Relaxed structures: Mg2GeSiN4

In Mg2GeSiN4, a fraction x of the Si atoms was replaced by Sn. Every composition used one cell of 16 atoms with 2 of these sites, and the atoms and the lattice relaxed.

Mg4Ge2SnSiN8 (P1), relaxed in PBE (VASP):
16
Lattice="5.2349 -0.0059 -0.0018 -0.0075 6.69 0.0097 -0.0019 0.008 5.6027" pbc="T T T"
Sn 5.214 4.129 0.435
N 2.061 4.284 0.354
Mg 5.195 0.868 0.482
N 2.059 0.722 0.57
Ge 2.596 0.859 2.381
N 4.487 1.046 2.449
N 4.691 3.982 2.445
Mg 2.568 4.171 2.396
N 1.746 2.367 3.121
Si 5.207 2.468 3.218
Mg 5.176 5.897 3.285
N 2.071 5.998 3.367
N 4.675 2.495 4.896
Mg 2.571 2.46 5.064
Ge 2.622 5.906 5.188
N 4.486 5.865 5.227
